Relaxed structures: MgSiP2

In MgSiP2, one Mg atom in 8 was replaced by Ti, Ni or Zn. All runs used one cell of 32 atoms, in which the atoms and the lattice relaxed.

Ti substituting for Mg in MgSiP2 (I-42d), 1 in 8, spin-polarized, relaxed in HSE06:
{"group": "I-4", "cell": {"a": 8.09, "c": 20.348}, "sites": [["Mg", "2b", 0, 0, 0.5], ["Mg", "2c", 0, 0.5, 0.25], ["Mg", "2d", 0, 0.5, 0.75], ["Mg", "8g", 0.2492, 0.7507, 0.1246], ["P", "8g", 0.0207, 0.7714, 0.3125], ["P", "8g", 0.0215, 0.2712, 0.5627], ["P", "8g", 0.0216, 0.7714, 0.8125], ["P", "8g", 0.0229, 0.2702, 0.0615], ["Si", "4e", 0, 0, 0.25], ["Si", "4f", 0, 0.5, 0.5005], ["Si", "8g", 0.2495, 0.7502, 0.3748], ["Ti", "2a", 0, 0, 0]]}

Ti substituting for Mg in MgSiP2 (I-42d), 1 in 8, spin-polarized, relaxed in PBEsol:
{"group": "I-4", "cell": {"a": 8.072, "c": 20.259}, "sites": [["Mg", "2b", 0, 0, 0.5], ["Mg", "2c", 0, 0.5, 0.25], ["Mg", "2d", 0, 0.5, 0.75], ["Mg", "8g", 0.2472, 0.2478, 0.8764], ["P", "8g", 0.0192, 0.7698, 0.3135], ["P", "8g", 0.0207, 0.7715, 0.8118], ["P", "8g", 0.0217, 0.2706, 0.5631], ["P", "8g", 0.0239, 0.265, 0.0593], ["Si", "4e", 0, 0, 0.2511], ["Si", "4f", 0, 0.5, 0.5016], ["Si", "8g", 0.2491, 0.7508, 0.8746], ["Ti", "2a", 0, 0, 0]]}

Ti substituting for Mg in MgSiP2 (I-42d), 1 in 8, spin-polarized, relaxed in r2SCAN:
{"group": "I-4", "cell": {"a": 8.08, "c": 20.429}, "sites": [["Mg", "2b", 0, 0, 0.5], ["Mg", "2c", 0, 0.5, 0.25], ["Mg", "2d", 0, 0.5, 0.75], ["Mg", "8g", 0.2488, 0.249, 0.8755], ["P", "8g", 0.0203, 0.7708, 0.3127], ["P", "8g", 0.0213, 0.2709, 0.5628], ["P", "8g", 0.0214, 0.7713, 0.8123], ["P", "8g", 0.0227, 0.2684, 0.0609], ["Si", "4e", 0, 0, 0.2502], ["Si", "4f", 0, 0.5, 0.5009], ["Si", "8g", 0.2499, 0.7499, 0.3748], ["Ti", "2a", 0, 0, 0]]}

Ti substituting for Mg in MgSiP2 (I-42d), 1 in 8, spin-polarized, relaxed in r2SCAN+rVV10:
{"group": "I-4", "cell": {"a": 8.073, "c": 20.337}, "sites": [["Mg", "2b", 0, 0, 0.5], ["Mg", "2c", 0, 0.5, 0.25], ["Mg", "2d", 0, 0.5, 0.75], ["Mg", "8g", 0.2488, 0.249, 0.8757], ["P", "8g", 0.02, 0.7707, 0.3128], ["P", "8g", 0.0211, 0.7711, 0.8123], ["P", "8g", 0.0213, 0.2707, 0.5628], ["P", "8g", 0.0227, 0.2682, 0.0608], ["Si", "4e", 0, 0, 0.2502], ["Si", "4f", 0, 0.5, 0.5009], ["Si", "8g", 0.2498, 0.7499, 0.3748], ["Ti", "2a", 0, 0, 0]]}

Ni substituting for Mg in MgSiP2 (I-42d), 1 in 8, relaxed in HSE06:
{"group": "I-4", "cell": {"a": 8.054, "c": 19.971}, "sites": [["Mg", "2b", 0, 0, 0.5], ["Mg", "2c", 0, 0.5, 0.25], ["Mg", "2d", 0, 0.5, 0.75], ["Mg", "8g", 0.2418, 0.7571, 0.1218], ["Ni", "2a", 0, 0, 0], ["P", "8g", 0.0199, 0.7656, 0.3169], ["P", "8g", 0.0202, 0.271, 0.5641], ["P", "8g", 0.0217, 0.2551, 0.0518], ["P", "8g", 0.0223, 0.7739, 0.8107], ["Si", "4e", 0, 0, 0.2544], ["Si", "4f", 0, 0.5, 0.5026], ["Si", "8g", 0.2441, 0.2457, 0.1221]]}

Ni substituting for Mg in MgSiP2 (I-42d), 1 in 8, relaxed in PBEsol:
{"group": "I-4", "cell": {"a": 8.052, "c": 19.823}, "sites": [["Mg", "2b", 0, 0, 0.5], ["Mg", "2c", 0, 0.5, 0.25], ["Mg", "2d", 0, 0.5, 0.75], ["Mg", "8g", 0.2407, 0.2415, 0.8782], ["Ni", "2a", 0, 0, 0], ["P", "8g", 0.0194, 0.7645, 0.3179], ["P", "8g", 0.0196, 0.2715, 0.5639], ["P", "8g", 0.0205, 0.25, 0.0512], ["P", "8g", 0.0229, 0.7737, 0.8098], ["Si", "4e", 0, 0, 0.2555], ["Si", "4f", 0, 0.5, 0.5013], ["Si", "8g", 0.2434, 0.2445, 0.1217]]}

Ni substituting for Mg in MgSiP2 (I-42d), 1 in 8, relaxed in r2SCAN:
{"group": "I-4", "cell": {"a": 8.047, "c": 20.044}, "sites": [["Mg", "2b", 0, 0, 0.5], ["Mg", "2c", 0, 0.5, 0.25], ["Mg", "2d", 0, 0.5, 0.75], ["Mg", "8g", 0.2423, 0.2425, 0.8781], ["Ni", "2a", 0, 0, 0], ["P", "8g", 0.0199, 0.7652, 0.3171], ["P", "8g", 0.02, 0.2713, 0.5638], ["P", "8g", 0.0207, 0.2526, 0.052], ["P", "8g", 0.0222, 0.7736, 0.8104], ["Si", "4e", 0, 0, 0.2545], ["Si", "4f", 0, 0.5, 0.5017], ["Si", "8g", 0.2443, 0.2451, 0.122]]}

Ni substituting for Mg in MgSiP2 (I-42d), 1 in 8, relaxed in r2SCAN+rVV10:
{"group": "I-4", "cell": {"a": 8.041, "c": 19.939}, "sites": [["Mg", "2b", 0, 0, 0.5], ["Mg", "2c", 0, 0.5, 0.25], ["Mg", "2d", 0, 0.5, 0.75], ["Mg", "8g", 0.2421, 0.2423, 0.8781], ["Ni", "2a", 0, 0, 0], ["P", "8g", 0.0197, 0.7649, 0.3172], ["P", "8g", 0.0198, 0.2712, 0.5638], ["P", "8g", 0.0206, 0.2522, 0.0519], ["P", "8g", 0.0222, 0.7735, 0.8103], ["Si", "4e", 0, 0, 0.2547], ["Si", "4f", 0, 0.5, 0.5017], ["Si", "8g", 0.2441, 0.245, 0.1219]]}

Zn substituting for Mg in MgSiP2 (I-42d), 1 in 8, relaxed in HSE06:
{"group": "I-4", "cell": {"a": 8.018, "c": 20.513}, "sites": [["Mg", "2b", 0, 0, 0.5], ["Mg", "2c", 0, 0.5, 0.25], ["Mg", "2d", 0, 0.5, 0.75], ["Mg", "8g", 0.2484, 0.2488, 0.8754], ["P", "8g", 0.0201, 0.264, 0.0602], ["P", "8g", 0.021, 0.7718, 0.8117], ["P", "8g", 0.0214, 0.7696, 0.3137], ["P", "8g", 0.0215, 0.2713, 0.5628], ["Si", "4e", 0, 0, 0.2513], ["Si", "4f", 0, 0.5, 0.5005], ["Si", "8g", 0.2479, 0.7521, 0.8755], ["Zn", "2a", 0, 0, 0]]}

Zn substituting for Mg in MgSiP2 (I-42d), 1 in 8, relaxed in PBEsol:
{"group": "I-4", "cell": {"a": 8.02, "c": 20.384}, "sites": [["Mg", "2b", 0, 0, 0.5], ["Mg", "2c", 0, 0.5, 0.25], ["Mg", "2d", 0, 0.5, 0.75], ["Mg", "8g", 0.2478, 0.2485, 0.8755], ["P", "8g", 0.0197, 0.2618, 0.0595], ["P", "8g", 0.0209, 0.7718, 0.8114], ["P", "8g", 0.0211, 0.7689, 0.314], ["P", "8g", 0.0214, 0.2711, 0.5629], ["Si", "4e", 0, 0, 0.2518], ["Si", "4f", 0, 0.5, 0.5005], ["Si", "8g", 0.2472, 0.2474, 0.1243], ["Zn", "2a", 0, 0, 0]]}

Zn substituting for Mg in MgSiP2 (I-42d), 1 in 8, relaxed in r2SCAN:
{"group": "I-4", "cell": {"a": 8.016, "c": 20.55}, "sites": [["Mg", "2b", 0, 0, 0.5], ["Mg", "2c", 0, 0.5, 0.25], ["Mg", "2d", 0, 0.5, 0.75], ["Mg", "8g", 0.2482, 0.2486, 0.8756], ["P", "8g", 0.0199, 0.2629, 0.0599], ["P", "8g", 0.0208, 0.7717, 0.8117], ["P", "8g", 0.0212, 0.7692, 0.3138], ["P", "8g", 0.0213, 0.2711, 0.5628], ["Si", "4e", 0, 0, 0.2514], ["Si", "4f", 0, 0.5, 0.5006], ["Si", "8g", 0.2476, 0.7523, 0.8756], ["Zn", "2a", 0, 0, 0]]}

Zn substituting for Mg in MgSiP2 (I-42d), 1 in 8, relaxed in r2SCAN+rVV10:
{"group": "I-4", "cell": {"a": 8.007, "c": 20.472}, "sites": [["Mg", "2b", 0, 0, 0.5], ["Mg", "2c", 0, 0.5, 0.25], ["Mg", "2d", 0, 0.5, 0.75], ["Mg", "8g", 0.2481, 0.2486, 0.8755], ["P", "8g", 0.0197, 0.2626, 0.0598], ["P", "8g", 0.0206, 0.7716, 0.8116], ["P", "8g", 0.021, 0.769, 0.3139], ["P", "8g", 0.0212, 0.271, 0.5628], ["Si", "4e", 0, 0, 0.2515], ["Si", "4f", 0, 0.5, 0.5005], ["Si", "8g", 0.2476, 0.7524, 0.8756], ["Zn", "2a", 0, 0, 0]]}
